Relaxed structures: HfZrTiTe6

In HfZrTiTe6, a fraction x of the Te atoms was replaced by Se. Every composition used one cell of 9 atoms with 6 of these sites, and the atoms and the lattice relaxed.

HfZrTiTe4Se2 (Cm), relaxed in rev-vdW-DF2 (VASP):
{"group": "Cm", "cell": {"a": 14.402, "b": 3.805, "c": 9.479, "beta": 108.88}, "sites": [["Hf", "2a", 0.4972, 0.5, 0.9933], ["Se", "2a", 0.305, 0, 0.3825], ["Se", "2a", 0.364, 0, 0.9523], ["Te", "2a", 0.009, 0, 0.3021], ["Te", "2a", 0.1555, 0.5, 0.0287], ["Te", "2a", 0.1892, 0.5, 0.6526], ["Te", "2a", 0.4779, 0.5, 0.6829], ["Ti", "2a", 0.3329, 0, 0.6656], ["Zr", "2a", 0.1693, 0.5, 0.3401]]}

HfZrTiTe3Se3 (Cm), relaxed in rev-vdW-DF2 (VASP):
{"group": "Cm", "cell": {"a": 14.405, "b": 3.758, "c": 9.253, "beta": 107.75}, "sites": [["Hf", "2a", 0.0016, 0, 0.0079], ["Se", "2a", 0.0269, 0, 0.3067], ["Se", "2a", 0.1344, 0.5, 0.0309], ["Se", "2a", 0.2027, 0.5, 0.6377], ["Te", "2a", 0.3201, 0, 0.3571], ["Te", "2a", 0.344, 0, 0.9711], ["Te", "2a", 0.4786, 0.5, 0.6887], ["Ti", "2a", 0.3284, 0, 0.6632], ["Zr", "2a", 0.1633, 0.5, 0.3367]]}

HfZrTiTeSe5 (Cm), relaxed in rev-vdW-DF2 (VASP):
{"group": "Cm", "cell": {"a": 14.22, "b": 3.694, "c": 8.92, "beta": 106.89}, "sites": [["Hf", "2a", 0.0043, 0, 0.9968], ["Se", "2a", 0.0282, 0, 0.3082], ["Se", "2a", 0.1395, 0.5, 0.0213], ["Se", "2a", 0.2021, 0.5, 0.6461], ["Se", "2a", 0.3108, 0, 0.3639], ["Se", "2a", 0.4657, 0.5, 0.6879], ["Te", "2a", 0.3461, 0, 0.9781], ["Ti", "2a", 0.3338, 0, 0.6587], ["Zr", "2a", 0.1696, 0.5, 0.3389]]}
